Relaxed structures: Ga2SeS

One point defect at a time was put into strained Ga2SeS: Se-on-Ga antisite (next to 1 Ga and 3 Se); Se vacancy. The perfect cell has 32 atoms. Its lattice was held, and the atoms relaxed.

Ga2SeS (P63mc), under -1.5% of biaxial strain in the (0001) plane, relaxed in PBE+D3(BJ) (VASP):
{"group": "P6_3mc", "cell": {"a": 3.625, "c": 15.793}, "sites": [["Ga", "2b", "1/3", "2/3", 0.1701], ["Ga", "2b", "1/3", "2/3", 0.3246], ["S", "2b", "1/3", "2/3", 0.602], ["Se", "2b", "1/3", "2/3", 0.9032]]}

Ga2SeS (P63mc), under -1.5% of biaxial strain in the (0001) plane, relaxed in LDA (CP2K):
{"group": "P6_3mc", "cell": {"a": 3.625, "c": 15.558}, "sites": [["Ga", "2b", "1/3", "2/3", 0.1701], ["Ga", "2b", "1/3", "2/3", 0.3248], ["S", "2b", "1/3", "2/3", 0.6028], ["Se", "2b", "1/3", "2/3", 0.9023]]}

A neutral Se-on-Ga antisite (next to 1 Ga and 3 Se) in Ga2SeS (P63mc), under -1.5% of biaxial strain in the (0001) plane, 32-atom cell, spin-polarized, relaxed in PBE+D3(BJ) (VASP):
32
Lattice="3.6249 6.2786 0 3.6249 -6.2786 0 0 0 -15.7934" pbc="T T T"
S 1.812 1.099 -14.187
S 5.437 1.122 -14.192
S 3.648 -2.021 -14.127
S 3.602 4.257 -14.127
Ga 3.628 -4.136 -13.1
Ga 1.812 -0.978 -13.086
Ga 5.437 -0.944 -13.06
Ga 3.622 2.143 -13.1
Ga 3.622 -4.131 -10.658
Ga 3.628 2.147 -10.658
Ga 1.812 -0.982 -10.65
Ga 5.437 -0.956 -10.629
Se 3.627 -2.036 -9.417
Se 1.812 1.111 -9.411
Se 5.437 1.129 -9.381
Se 3.623 4.243 -9.417
S 1.812 -1.054 -6.398
S 3.61 -4.161 -6.294
S 5.437 -1.032 -6.31
S 3.64 2.118 -6.294
Ga 1.812 1.044 -5.38
Ga 3.607 -2.049 -5.23
Ga 5.437 1.035 -5.202
Ga 3.643 4.23 -5.23
Se 1.812 0.48 -3.028
Ga 3.565 -1.944 -2.79
Ga 5.437 1.093 -2.783
Ga 3.685 4.334 -2.79
Se 3.736 -4.184 -1.706
Se 3.514 2.095 -1.706
Se 5.437 -0.986 -1.535
Se 1.812 -2.094 -1.058

A neutral Se-on-Ga antisite (next to 1 Ga and 3 Se) in Ga2SeS (P63mc), under -1.5% of biaxial strain in the (0001) plane, 32-atom cell, spin-polarized, relaxed in LDA (CP2K):
32
Lattice="3.6249 6.2786 0 3.6249 -6.2786 0 0 0 -15.5584" pbc="T T T"
S 1.812 1.099 -13.958
S 5.437 1.118 -13.968
S 3.643 -2.023 -13.912
S 3.607 4.256 -13.912
Ga 3.626 -4.135 -12.907
Ga 1.812 -0.98 -12.89
Ga 5.437 -0.952 -12.872
Ga 3.624 2.144 -12.907
Ga 3.621 -4.13 -10.497
Ga 1.812 -0.985 -10.486
Ga 5.437 -0.962 -10.47
Ga 3.629 2.148 -10.497
Se 3.627 -2.037 -9.289
Se 1.812 1.111 -9.288
Se 5.437 1.126 -9.258
Se 3.623 4.242 -9.289
S 1.812 -1.04 -6.295
S 3.614 -4.154 -6.181
S 5.437 -1.028 -6.208
S 3.635 2.124 -6.181
Ga 1.812 1.047 -5.286
Ga 3.605 -2.037 -5.154
Ga 3.645 4.241 -5.154
Ga 5.437 1.04 -5.133
Se 1.812 0.477 -2.952
Ga 3.56 -1.941 -2.745
Ga 5.437 1.084 -2.746
Ga 3.69 4.337 -2.745
Se 3.728 -4.183 -1.706
Se 3.522 2.095 -1.706
Se 5.437 -0.99 -1.531
Se 1.812 -2.117 -1.047

A neutral Se vacancy in Ga2SeS (P63mc), under -1.5% of biaxial strain in the (0001) plane, 32-atom cell, relaxed in PBE+D3(BJ) (VASP):
{"group": "P3m1", "cell": {"a": 7.25, "c": 15.793}, "sites": [["Ga", "1a", 0, 0, 0.1761], ["Ga", "1a", 0, 0, 0.3306], ["Ga", "1b", "1/3", "2/3", 0.6721], ["Ga", "1b", "1/3", "2/3", 0.8262], ["Ga", "3d", 0.2953, 0.1476, 0.6721], ["Ga", "3d", 0.3264, 0.1632, 0.8288], ["Ga", "3d", 0.5, 0.0001, 0.3318], ["Ga", "3d", 0.5001, 0.0002, 0.177], ["S", "1a", 0, 0, 0.9025], ["S", "1b", "1/3", "2/3", 0.3995], ["S", "3d", 0.0002, 0.5001, 0.8944], ["S", "3d", 0.3319, 0.1659, 0.3998], ["Se", "1b", "1/3", "2/3", 0.0982], ["Se", "3d", 0.3341, 0.1671, 0.098], ["Se", "3d", 0.5018, 0.0037, 0.5972]]}

A neutral Se vacancy in Ga2SeS (P63mc), under -1.5% of biaxial strain in the (0001) plane, 32-atom cell, relaxed in LDA (CP2K):
{"group": "P3m1", "cell": {"a": 7.25, "c": 15.558}, "sites": [["Ga", "1a", 0, 0, 0.1762], ["Ga", "1a", 0, 0, 0.3309], ["Ga", "1b", "1/3", "2/3", 0.6715], ["Ga", "1b", "1/3", "2/3", 0.8259], ["Ga", "3d", 0, 0.5, 0.177], ["Ga", "3d", 0.0001, 0.5001, 0.3319], ["Ga", "3d", 0.301, 0.1505, 0.6722], ["Ga", "3d", 0.3272, 0.1636, 0.8288], ["S", "1a", 0, 0, 0.901], ["S", "1b", "1/3", "2/3", 0.3991], ["S", "3d", 0.0006, 0.5003, 0.8937], ["S", "3d", 0.3322, 0.1661, 0.399], ["Se", "1b", "1/3", "2/3", 0.0992], ["Se", "3d", 0.334, 0.167, 0.0992], ["Se", "3d", 0.5017, 0.0035, 0.5978]]}
